Monoclinic HfTiTa2Si8 from first principles

HfTiTa2Si8 was modelled from TiTaSi4 (C2/m; itself made from TiSi2 by substitution) by replacing 50% of the Ti by Hf in an ordered pattern.

How was it computed?
VASP relaxed the cell in r2SCAN, with PBE PAW potentials (Si, Ti_sv, Hf_pv, Ta_pv), a 450 eV cutoff, Gaussian smearing of 0.1 eV. A copy was also relaxed with PBEsol (GPAW) and the machine-learned potential MACE-MPA-0.

Computing times, on virtual CPUs of a shared server
Method | k-points | One run
r2SCAN (VASP) | 8×8×4 | not given
r2SCAN (GPAW) | 8×8×4 | 7.9 min on 8 CPUs
PBEsol (GPAW) | 8×8×4 | 3.7 min on 8 CPUs
LAK (VASP) | 8×8×4 | not given
MACE-MPA-0 | n/a | under 1 s on 1 CPU
One run is the wall time to compute the 12-atom cell from scratch, at fixed geometry with those k-points, plus any analysis of its bands, orbitals and charges, which differs between methods.

The density of states is a broadened average over interpolated bands, and can be 20% or more from the value at the Fermi level itself. The k-mesh alone can make changes of about 3% in the density of states, so its trend here is hardly resolved.

Where are the atoms?
The crystal is monoclinic (Cm). Its primitive cell in POSCAR format:
HfTiTa2Si8
1.0
-3.5655 0 0
1.7828 7.0435 -0.0023
0 -0.0059 -7.1788
Si Hf Ti Ta
8 1 1 2
Direct
0.5536 0.1073 0.3814
0.4422 0.8843 0.1229
0.2512 0.5024 0.3754
0.7535 0.507 0.1228
0.5521 0.1041 0.8684
0.4371 0.8743 0.6276
0.2548 0.5096 0.8743
0.752 0.5039 0.6276
0.1058 0.2116 0.1245
0.8944 0.7889 0.8738
0.8929 0.7857 0.3768
0.1105 0.2209 0.6245

What does the calculation predict?
Formation energy (eV/atom): r2SCAN gives −0.393, PBEsol gives −0.504, MACE-MPA-0 gives −0.467
Volume per atom (Å³): r2SCAN gives 15.02, PBEsol gives 14.85, MACE-MPA-0 gives 14.91
Bulk modulus (GPa): MACE-MPA-0 gives 168
Density of states within 0.4 eV of E_F (states/eV per atom): r2SCAN gives 0.37, PBEsol gives 0.40

It has no band gap in r2SCAN, and the states at the Fermi level are mainly Ta d, Ti d and Si p.

What is known of its stability?
At 0 K, MACE-MPA-0 finds no imaginary vibration in a supercell of 24 atoms.